Relaxed structures: CuBiOTe

A uniaxial stress strained CuBiOTe along [100]. Positive strain is tensile. The atoms and the rest of the lattice relaxed, so that the only stress is the imposed one.

CuBiOTe (P4/nmm), relaxed in r2SCAN:
{"group": "P4/nmm", "origin": 2, "cell": {"a": 4.026, "c": 9.645}, "sites": [["Bi", "2c", 0.25, 0.25, 0.6259], ["Cu", "2a", 0.25, 0.75, 0], ["O", "2b", 0.25, 0.75, 0.5], ["Te", "2c", 0.25, 0.25, 0.1781]]}

CuBiOTe (P4/nmm), relaxed in HSE06:
{"group": "P4/nmm", "origin": 2, "cell": {"a": 4.023, "c": 9.616}, "sites": [["Bi", "2c", 0.25, 0.25, 0.6252], ["Cu", "2a", 0.25, 0.75, 0], ["O", "2b", 0.25, 0.75, 0.5], ["Te", "2c", 0.25, 0.25, 0.1816]]}

CuBiOTe (P4/nmm), relaxed in HSEsol+SOC:
{"group": "P4/nmm", "origin": 2, "cell": {"a": 3.989, "c": 9.495}, "sites": [["Bi", "2c", 0.25, 0.25, 0.6266], ["Cu", "2a", 0.25, 0.75, 0], ["O", "2b", 0.25, 0.75, 0.5], ["Te", "2c", 0.25, 0.25, 0.1804]]}

CuBiOTe (P4/nmm), -1.5% uniaxial strain along [100], relaxed in r2SCAN:
{"group": "Pmmn", "origin": 2, "cell": {"a": 3.966, "b": 4.04, "c": 9.704}, "sites": [["Bi", "2b", 0.25, 0.75, 0.3738], ["Cu", "2a", 0.25, 0.25, 0.9985], ["O", "2a", 0.25, 0.25, 0.4989], ["Te", "2b", 0.25, 0.75, 0.8218]]}

CuBiOTe (P4/nmm), -1.5% uniaxial strain along [100], relaxed in PBEsol:
{"group": "Pmmn", "origin": 2, "cell": {"a": 3.938, "b": 4.013, "c": 9.583}, "sites": [["Bi", "2b", 0.25, 0.75, 0.3714], ["Cu", "2a", 0.25, 0.25, 0.9984], ["O", "2a", 0.25, 0.25, 0.4987], ["Te", "2b", 0.25, 0.75, 0.8212]]}

CuBiOTe (P4/nmm), -1.5% uniaxial strain along [100], relaxed in HSE06:
{"group": "Pmmn", "origin": 2, "cell": {"a": 3.963, "b": 4.038, "c": 9.67}, "sites": [["Bi", "2b", 0.25, 0.75, 0.3745], ["Cu", "2a", 0.25, 0.25, 0.9982], ["O", "2a", 0.25, 0.25, 0.499], ["Te", "2b", 0.25, 0.75, 0.8184]]}

CuBiOTe (P4/nmm), -1.5% uniaxial strain along [100], relaxed in HSEsol+SOC:
{"group": "Pmmn", "origin": 2, "cell": {"a": 3.929, "b": 4.004, "c": 9.553}, "sites": [["Bi", "2b", 0.25, 0.75, 0.3732], ["Cu", "2a", 0.25, 0.25, 0.9982], ["O", "2a", 0.25, 0.25, 0.4989], ["Te", "2b", 0.25, 0.75, 0.8195]]}

CuBiOTe (P4/nmm), -0.75% uniaxial strain along [100], relaxed in r2SCAN:
{"group": "Pmmn", "origin": 2, "cell": {"a": 3.996, "b": 4.033, "c": 9.674}, "sites": [["Bi", "2b", 0.25, 0.75, 0.374], ["Cu", "2a", 0.25, 0.25, 0.9993], ["O", "2a", 0.25, 0.25, 0.4995], ["Te", "2b", 0.25, 0.75, 0.8218]]}

CuBiOTe (P4/nmm), -0.75% uniaxial strain along [100], relaxed in PBEsol:
{"group": "Pmmn", "origin": 2, "cell": {"a": 3.968, "b": 4.005, "c": 9.55}, "sites": [["Bi", "2b", 0.25, 0.75, 0.3715], ["Cu", "2a", 0.25, 0.25, 0.9992], ["O", "2a", 0.25, 0.25, 0.4993], ["Te", "2b", 0.25, 0.75, 0.8212]]}

CuBiOTe (P4/nmm), -0.75% uniaxial strain along [100], relaxed in HSE06:
{"group": "Pmmn", "origin": 2, "cell": {"a": 3.993, "b": 4.031, "c": 9.642}, "sites": [["Bi", "2b", 0.25, 0.75, 0.3747], ["Cu", "2a", 0.25, 0.25, 0.9991], ["O", "2a", 0.25, 0.25, 0.4995], ["Te", "2b", 0.25, 0.75, 0.8184]]}

CuBiOTe (P4/nmm), -0.75% uniaxial strain along [100], relaxed in HSEsol+SOC:
{"group": "Pmmn", "origin": 2, "cell": {"a": 3.959, "b": 3.996, "c": 9.525}, "sites": [["Bi", "2b", 0.25, 0.75, 0.3733], ["Cu", "2a", 0.25, 0.25, 0.9991], ["O", "2a", 0.25, 0.25, 0.4995], ["Te", "2b", 0.25, 0.75, 0.8195]]}

CuBiOTe (P4/nmm), +0.75% uniaxial strain along [100], relaxed in r2SCAN:
{"group": "Pmmn", "origin": 2, "cell": {"a": 4.02, "b": 4.057, "c": 9.615}, "sites": [["Bi", "2b", 0.25, 0.75, 0.3743], ["Cu", "2a", 0.25, 0.25, 0.9992], ["O", "2a", 0.25, 0.25, 0.4995], ["Te", "2b", 0.25, 0.75, 0.822]]}

CuBiOTe (P4/nmm), +0.75% uniaxial strain along [100], relaxed in PBEsol:
{"group": "Pmmn", "origin": 2, "cell": {"a": 3.99, "b": 4.028, "c": 9.488}, "sites": [["Bi", "2b", 0.25, 0.75, 0.3717], ["Cu", "2a", 0.25, 0.25, 0.9992], ["O", "2a", 0.25, 0.25, 0.4994], ["Te", "2b", 0.25, 0.75, 0.8213]]}

CuBiOTe (P4/nmm), +0.75% uniaxial strain along [100], relaxed in HSE06:
{"group": "Pmmn", "origin": 2, "cell": {"a": 4.016, "b": 4.054, "c": 9.587}, "sites": [["Bi", "2b", 0.25, 0.75, 0.375], ["Cu", "2a", 0.25, 0.25, 0.9991], ["O", "2a", 0.25, 0.25, 0.4995], ["Te", "2b", 0.25, 0.75, 0.8185]]}

CuBiOTe (P4/nmm), +0.75% uniaxial strain along [100], relaxed in HSEsol+SOC:
{"group": "Pmmn", "origin": 2, "cell": {"a": 3.982, "b": 4.018, "c": 9.465}, "sites": [["Bi", "2b", 0.25, 0.75, 0.3736], ["Cu", "2a", 0.25, 0.25, 0.9991], ["O", "2a", 0.25, 0.25, 0.4995], ["Te", "2b", 0.25, 0.75, 0.8196]]}

CuBiOTe (P4/nmm), +1.5% uniaxial strain along [100], relaxed in r2SCAN:
{"group": "Pmmn", "origin": 2, "cell": {"a": 4.014, "b": 4.087, "c": 9.585}, "sites": [["Bi", "2b", 0.25, 0.75, 0.3745], ["Cu", "2a", 0.25, 0.25, 0.9985], ["O", "2a", 0.25, 0.25, 0.499], ["Te", "2b", 0.25, 0.75, 0.8221]]}

CuBiOTe (P4/nmm), +1.5% uniaxial strain along [100], relaxed in PBEsol:
{"group": "Pmmn", "origin": 2, "cell": {"a": 3.983, "b": 4.058, "c": 9.457}, "sites": [["Bi", "2b", 0.25, 0.75, 0.3718], ["Cu", "2a", 0.25, 0.25, 0.9984], ["O", "2a", 0.25, 0.25, 0.4987], ["Te", "2b", 0.25, 0.75, 0.8214]]}

CuBiOTe (P4/nmm), +1.5% uniaxial strain along [100], relaxed in HSE06:
{"group": "Pmmn", "origin": 2, "cell": {"a": 4.009, "b": 4.084, "c": 9.558}, "sites": [["Bi", "2b", 0.25, 0.75, 0.3751], ["Cu", "2a", 0.25, 0.25, 0.9983], ["O", "2a", 0.25, 0.25, 0.4991], ["Te", "2b", 0.25, 0.75, 0.8185]]}

CuBiOTe (P4/nmm), +1.5% uniaxial strain along [100], relaxed in HSEsol+SOC:
{"group": "Pmmn", "origin": 2, "cell": {"a": 3.975, "b": 4.048, "c": 9.435}, "sites": [["Bi", "2b", 0.25, 0.75, 0.3737], ["Cu", "2a", 0.25, 0.25, 0.9983], ["O", "2a", 0.25, 0.25, 0.499], ["Te", "2b", 0.25, 0.75, 0.8197]]}

CuBiOTe (P4/nmm), +1.5% uniaxial strain along [100], other dimensions held, relaxed in r2SCAN:
{"group": "Pmmn", "origin": 2, "cell": {"a": 4.026, "b": 4.087, "c": 9.645}, "sites": [["Bi", "2b", 0.25, 0.75, 0.3751], ["Cu", "2a", 0.25, 0.25, 0.9988], ["O", "2a", 0.25, 0.25, 0.4992], ["Te", "2b", 0.25, 0.75, 0.8227]]}

CuBiOTe (P4/nmm), +1.5% uniaxial strain along [100], other dimensions held, relaxed in PBEsol:
{"group": "Pmmn", "origin": 2, "cell": {"a": 3.998, "b": 4.058, "c": 9.519}, "sites": [["Bi", "2b", 0.25, 0.75, 0.3726], ["Cu", "2a", 0.25, 0.25, 0.9987], ["O", "2a", 0.25, 0.25, 0.499], ["Te", "2b", 0.25, 0.75, 0.822]]}

CuBiOTe (P4/nmm), +1.5% uniaxial strain along [100], other dimensions held, relaxed in HSE06:
{"group": "Pmmn", "origin": 2, "cell": {"a": 4.023, "b": 4.084, "c": 9.614}, "sites": [["Bi", "2b", 0.25, 0.75, 0.3757], ["Cu", "2a", 0.25, 0.25, 0.9986], ["O", "2a", 0.25, 0.25, 0.4993], ["Te", "2b", 0.25, 0.75, 0.8189]]}

CuBiOTe (P4/nmm), +1.5% uniaxial strain along [100], other dimensions held, relaxed in HSEsol+SOC:
{"group": "Pmmn", "origin": 2, "cell": {"a": 3.988, "b": 4.048, "c": 9.494}, "sites": [["Bi", "2b", 0.25, 0.75, 0.3744], ["Cu", "2a", 0.25, 0.25, 0.9986], ["O", "2a", 0.25, 0.25, 0.4992], ["Te", "2b", 0.25, 0.75, 0.8202]]}
